Relaxed structures: Ti3Al

In strained Ti3Al, one Ti atom in 18 was replaced by Mg, Hf or Ta. All runs used one cell of 24 atoms, in which the atoms and the lattice normal to the strained plane relaxed.

Ti3Al (P63/mmc), under -2.25% of biaxial strain in the (0001) plane, relaxed in PBEsol (Quantum ESPRESSO):
{"group": "P6_3/mmc", "cell": {"a": 5.555, "c": 4.66}, "sites": [["Al", "2d", "1/3", "2/3", 0.75], ["Ti", "6h", 0.1697, 0.3394, 0.25]]}

Mg substituting for Ti in Ti3Al (P63/mmc), under -2.25% of biaxial strain in the (0001) plane, 1 in 18, relaxed in PBEsol (Quantum ESPRESSO):
24
Lattice="-5.5571 0.0038 4.6862 2.7753 -4.8069 4.6786 2.7753 4.8145 4.6862" pbc="T T T"
Ti 0.027 -1.642 3.476
Ti -1.427 0.846 3.484
Ti 1.388 0.826 3.509
Ti -4.178 -0.811 5.844
Al -0.01 -3.228 5.852
Ti 2.764 -3.154 5.855
Mg -1.393 -0.798 5.855
Ti 1.436 -0.782 5.856
Al -2.806 1.615 5.858
Ti 0.035 1.644 5.853
Al 2.78 1.611 5.855
Ti 1.377 3.996 5.885
Ti -1.411 -4.013 8.194
Al -2.785 -1.591 8.203
Ti 0.013 -1.649 8.225
Al 2.783 -1.592 8.194
Ti 1.404 0.799 8.2
Ti 4.127 0.84 8.196
Ti -1.414 0.854 8.233
Ti -2.772 3.167 8.199
Al -0.001 3.208 8.192
Ti -1.413 -0.792 10.51
Ti 1.42 -0.827 10.533
Ti -0.021 1.611 10.551

Hf substituting for Ti in Ti3Al (P63/mmc), under -2.25% of biaxial strain in the (0001) plane, 1 in 18, relaxed in PBEsol (Quantum ESPRESSO):
24
Lattice="-5.5546 -0.0005 4.6945 2.7778 -4.8112 4.6956 2.7778 4.8101 4.6945" pbc="T T T"
Ti 0.013 -1.649 3.49
Ti -1.411 0.837 3.49
Ti 1.409 0.806 3.527
Al 0.017 -3.236 5.859
Ti 2.788 -3.182 5.87
Ti -4.174 -0.822 5.865
Hf -1.389 -0.803 5.869
Ti 1.444 -0.837 5.874
Al -2.793 1.632 5.878
Al 2.765 1.596 5.869
Ti -0.002 1.668 5.863
Ti 1.366 3.992 5.862
Ti -1.355 -3.991 8.216
Al -2.783 -1.614 8.239
Ti 0.02 -1.641 8.247
Al 2.784 -1.601 8.216
Ti -1.421 0.835 8.247
Ti 1.403 0.816 8.21
Ti 4.14 0.807 8.214
Ti -2.785 3.18 8.218
Al -0.011 3.206 8.193
Ti -1.414 -0.815 10.57
Ti 1.417 -0.808 10.563
Ti -0.02 1.604 10.567

Ta substituting for Ti in Ti3Al (P63/mmc), under -2.25% of biaxial strain in the (0001) plane, 1 in 18, relaxed in PBEsol (Quantum ESPRESSO):
24
Lattice="-5.5551 0.0002 4.6706 2.7773 -4.8104 4.6701 2.7773 4.8109 4.6706" pbc="T T T"
Ti -0.002 -1.644 3.492
Ti -1.418 0.817 3.493
Ti 1.406 0.813 3.506
Al 0.007 -3.218 5.834
Ti 2.786 -3.176 5.837
Ti -4.133 -0.813 5.836
Ta -1.375 -0.793 5.838
Ti 1.419 -0.835 5.837
Al -2.784 1.616 5.842
Ti -0.014 1.647 5.839
Al 2.773 1.601 5.838
Ti 1.364 3.992 5.833
Ti -1.366 -3.995 8.173
Al -2.784 -1.606 8.177
Ti -0.002 -1.636 8.183
Al 2.776 -1.604 8.173
Ti -1.425 0.821 8.184
Ti 1.406 0.812 8.17
Ti 4.136 0.818 8.172
Ti -2.779 3.174 8.174
Al -0.006 3.204 8.17
Ti -1.416 -0.814 10.513
Ti 1.42 -0.81 10.509
Ti 0.006 1.639 10.511
